Relaxed structures: CaPbF6

In CaPbF6, every Pb atom was replaced by Si or Sn. Each began in the structure of CaPbF6, and the atoms and the lattice relaxed within its symmetry.

CaPbF6 (Fm-3m), relaxed in r2SCAN (VASP):
{"group": "Fm-3m", "cell": {"a": 8.639}, "sites": [["Ca", "4b", 0, 0, 0.5], ["F", "24e", 0, 0, 0.2398], ["Pb", "4a", 0, 0, 0]]}

CaPbF6 (Fm-3m), relaxed in PBEsol (VASP):
{"group": "Fm-3m", "cell": {"a": 8.624}, "sites": [["Ca", "4b", 0, 0, 0.5], ["F", "24e", 0, 0, 0.2407], ["Pb", "4a", 0, 0, 0]]}

CaPbF6 (Fm-3m), relaxed in LDA (ABINIT):
{"group": "Fm-3m", "cell": {"a": 8.492}, "sites": [["Ca", "4b", 0, 0, 0.5], ["F", "24e", 0, 0, 0.2421], ["Pb", "4a", 0, 0, 0]]}

CaPbF6 (Fm-3m), relaxed in vdW-DF-C09 (SIESTA):
{"group": "Fm-3m", "cell": {"a": 8.623}, "sites": [["Ca", "4b", 0, 0, 0.5], ["F", "24e", 0, 0, 0.243], ["Pb", "4a", 0, 0, 0]]}

CaSiF6 (Fm-3m), relaxed in PBEsol (VASP):
{"group": "Fm-3m", "cell": {"a": 7.875}, "sites": [["Ca", "4b", 0, 0, 0.5], ["F", "24e", 0, 0, 0.216], ["Si", "4a", 0, 0, 0]]}

CaSiF6 (Fm-3m), relaxed in LDA (ABINIT):
{"group": "Fm-3m", "cell": {"a": 7.739}, "sites": [["Ca", "4b", 0, 0, 0.5], ["F", "24e", 0, 0, 0.2167], ["Si", "4a", 0, 0, 0]]}

CaSiF6 (Fm-3m), relaxed in vdW-DF-C09 (SIESTA):
{"group": "Fm-3m", "cell": {"a": 7.874}, "sites": [["Ca", "4b", 0, 0, 0.5], ["F", "24e", 0, 0, 0.2178], ["Si", "4a", 0, 0, 0]]}

CaSnF6 (Fm-3m), relaxed in vdW-DF-C09 (SIESTA):
{"group": "Fm-3m", "cell": {"a": 8.432}, "sites": [["Ca", "4b", 0, 0, 0.5], ["F", "24e", 0, 0, 0.2368], ["Sn", "4a", 0, 0, 0]]}

CaSnF6 (Fm-3m), held on the lattice of CaPbF6, relaxed in r2SCAN (VASP):
{"group": "Fm-3m", "cell": {"a": 8.64}, "sites": [["Ca", "4b", 0, 0, 0.5], ["F", "24e", 0, 0, 0.2308], ["Sn", "4a", 0, 0, 0]]}

CaSnF6 (Fm-3m), held on the lattice of CaPbF6, relaxed in PBEsol (VASP):
{"group": "Fm-3m", "cell": {"a": 8.624}, "sites": [["Ca", "4b", 0, 0, 0.5], ["F", "24e", 0, 0, 0.2319], ["Sn", "4a", 0, 0, 0]]}

CaSnF6 (Fm-3m), held on the lattice of CaPbF6, relaxed in vdW-DF-C09 (SIESTA):
{"group": "Fm-3m", "cell": {"a": 8.624}, "sites": [["Ca", "4b", 0, 0, 0.5], ["F", "24e", 0, 0, 0.2341], ["Sn", "4a", 0, 0, 0]]}
